Relaxed structures: Ti6CO2

Films of Ti6CO2 with (001) faces were cut to different thicknesses. Each has the bulk's composition, and bare surfaces. Indices refer to the conventional cell of the ordered crystal (Pnnm). The in-plane lattice was held at the bulk's, and all atoms relaxed.

The (001) surface of Ti6CO2 (Pnnm), 4.4 Å film, relaxed in r2SCAN:
9
Lattice="4.7704 0 0 0 5.2068 0 0 0 15.9675" pbc="T T F"
Ti 1.337 1.608 6.544
Ti 3.433 3.599 6.544
O 2.385 0 6.641
Ti 3.714 0.947 7.984
C 2.385 2.603 7.984
Ti 1.056 4.26 7.984
O 2.385 0 9.327
Ti 1.337 1.608 9.423
Ti 3.433 3.599 9.423

The (001) surface of Ti6CO2 (Pnnm), 4.4 Å film, relaxed in PBEsol:
9
Lattice="4.7389 0 0 0 5.1746 0 0 0 15.9675" pbc="T T F"
O 2.369 0 6.623
Ti 1.326 1.602 6.56
Ti 3.413 3.573 6.56
Ti 3.666 0.939 7.984
C 2.369 2.587 7.984
Ti 1.072 4.235 7.984
O 2.369 0 9.344
Ti 1.326 1.602 9.408
Ti 3.413 3.573 9.408

The (001) surface of Ti6CO2 (Pnnm), 8.9 Å film, relaxed in r2SCAN:
18
Lattice="4.7704 0 0 0 5.2068 0 0 0 20.4161" pbc="T T F"
Ti 1.275 1.598 6.538
Ti 3.495 3.609 6.538
O 2.385 0 6.647
C 2.385 2.603 7.902
Ti 3.663 0.928 7.961
Ti 1.107 4.279 7.961
O 2.385 0 9.433
Ti 1.221 1.738 9.489
Ti 3.549 3.469 9.489
Ti 3.606 0.865 10.927
Ti 1.164 4.342 10.927
O 0 2.603 10.983
C 0 0 12.514
Ti 1.278 1.676 12.455
Ti 3.492 3.531 12.455
O 0 2.603 13.77
Ti 3.661 1.005 13.878
Ti 1.11 4.201 13.878

The (001) surface of Ti6CO2 (Pnnm), 8.9 Å film, relaxed in PBEsol:
18
Lattice="4.7389 0 0 0 5.1746 0 0 0 20.4161" pbc="T T F"
O 2.369 0 6.641
Ti 1.275 1.603 6.568
Ti 3.464 3.572 6.568
C 2.369 2.587 7.945
Ti 3.619 0.911 7.979
Ti 1.12 4.264 7.979
O 2.369 0 9.457
Ti 1.21 1.717 9.483
Ti 3.529 3.457 9.483
Ti 3.58 0.87 10.933
Ti 1.159 4.305 10.933
O 0 2.587 10.959
Ti 1.249 1.676 12.437
Ti 3.489 3.498 12.437
C 0 0 12.471
Ti 3.644 0.985 13.848
O 0 2.587 13.775
Ti 1.094 4.19 13.848

The (001) surface of Ti6CO2 (Pnnm), 13.3 Å film, relaxed in r2SCAN:
27
Lattice="4.7704 0 0 0 5.2068 0 0 0 24.8647" pbc="T T F"
Ti 1.278 1.599 6.518
Ti 3.492 3.608 6.518
O 2.385 0 6.622
Ti 3.66 0.923 7.944
C 2.385 2.603 7.885
Ti 1.111 4.284 7.944
O 2.385 0 9.401
Ti 1.214 1.731 9.466
Ti 3.556 3.476 9.466
Ti 3.568 0.862 10.929
Ti 1.202 4.345 10.929
O 0 2.603 10.959
C 0 0 12.432
Ti 1.207 1.713 12.432
Ti 3.563 3.494 12.432
Ti 3.568 0.862 13.936
O 0 2.603 13.906
Ti 1.202 4.345 13.936
Ti 1.214 1.731 15.399
Ti 3.556 3.476 15.399
O 2.385 0 15.464
Ti 3.66 0.923 16.921
Ti 1.111 4.284 16.921
C 2.385 2.603 16.979
O 2.385 0 18.243
Ti 1.278 1.599 18.347
Ti 3.492 3.608 18.347

The (001) surface of Ti6CO2 (Pnnm), 13.3 Å film, relaxed in PBEsol:
27
Lattice="4.7389 0 0 0 5.1746 0 0 0 24.8647" pbc="T T F"
O 2.369 0 6.638
Ti 1.278 1.604 6.567
Ti 3.461 3.571 6.567
C 2.369 2.587 7.947
Ti 3.617 0.909 7.978
Ti 1.122 4.265 7.978
O 2.369 0 9.444
Ti 1.204 1.712 9.481
Ti 3.535 3.463 9.481
Ti 3.551 0.86 10.943
Ti 1.188 4.315 10.943
O 0 2.587 10.952
C 0 0 12.432
Ti 1.18 1.71 12.432
Ti 3.559 3.464 12.432
Ti 3.551 0.86 13.922
O 0 2.587 13.913
Ti 1.188 4.315 13.922
O 2.369 0 15.421
Ti 1.204 1.712 15.384
Ti 3.535 3.463 15.384
Ti 3.617 0.909 16.886
C 2.369 2.587 16.918
Ti 1.122 4.265 16.886
O 2.369 0 18.226
Ti 1.278 1.604 18.298
Ti 3.461 3.571 18.298

The (001) surface of Ti6CO2 (Pnnm), 17.8 Å film, relaxed in r2SCAN:
36
Lattice="4.7704 0 0 0 5.2068 0 0 0 29.3134" pbc="T T F"
Ti 1.279 1.6 6.498
Ti 3.492 3.607 6.498
O 2.385 0 6.603
Ti 3.659 0.923 7.923
C 2.385 2.603 7.867
Ti 1.111 4.284 7.923
O 2.385 0 9.382
Ti 1.214 1.73 9.446
Ti 3.557 3.477 9.446
Ti 3.57 0.858 10.909
O 0 2.603 10.939
Ti 1.2 4.349 10.909
C 0 0 12.427
Ti 1.206 1.716 12.41
Ti 3.564 3.491 12.41
Ti 3.563 0.877 13.911
O 0 2.603 13.878
Ti 1.207 4.33 13.911
O 2.385 0 15.435
Ti 1.178 1.727 15.402
Ti 3.593 3.48 15.402
Ti 3.592 0.887 16.904
C 2.385 2.603 16.886
Ti 1.179 4.319 16.904
O 2.385 0 18.374
Ti 1.185 1.745 18.404
Ti 3.585 3.461 18.404
Ti 3.599 0.873 19.867
O 0 2.603 19.932
Ti 1.171 4.334 19.867
C 0 0 21.447
Ti 1.274 1.68 21.39
Ti 3.496 3.527 21.39
O 0 2.603 22.71
Ti 3.664 1.004 22.815
Ti 1.107 4.203 22.815

The (001) surface of Ti6CO2 (Pnnm), 17.8 Å film, relaxed in PBEsol:
36
Lattice="4.7389 0 0 0 5.1746 0 0 0 29.3134" pbc="T T F"
O 2.369 0 6.639
Ti 1.278 1.605 6.566
Ti 3.461 3.57 6.566
C 2.369 2.587 7.947
Ti 3.618 0.91 7.978
Ti 1.121 4.265 7.978
O 2.369 0 9.442
Ti 1.204 1.711 9.481
Ti 3.535 3.463 9.481
Ti 3.551 0.856 10.943
Ti 1.187 4.318 10.943
O 0 2.587 10.951
C 0 0 12.444
Ti 1.181 1.712 12.427
Ti 3.558 3.462 12.427
Ti 3.543 0.874 13.915
O 0 2.587 13.904
Ti 1.195 4.301 13.915
O 2.369 0 15.409
Ti 1.174 1.714 15.399
Ti 3.565 3.461 15.399
Ti 3.55 0.875 16.886
C 2.369 2.587 16.869
Ti 1.189 4.3 16.886
O 2.369 0 18.362
Ti 1.182 1.731 18.37
Ti 3.557 3.443 18.37
Ti 3.573 0.876 19.832
Ti 1.166 4.299 19.832
O 0 2.587 19.871
Ti 1.248 1.678 21.336
Ti 3.491 3.497 21.336
C 0 0 21.366
Ti 3.647 0.983 22.747
O 0 2.587 22.674
Ti 1.092 4.192 22.747
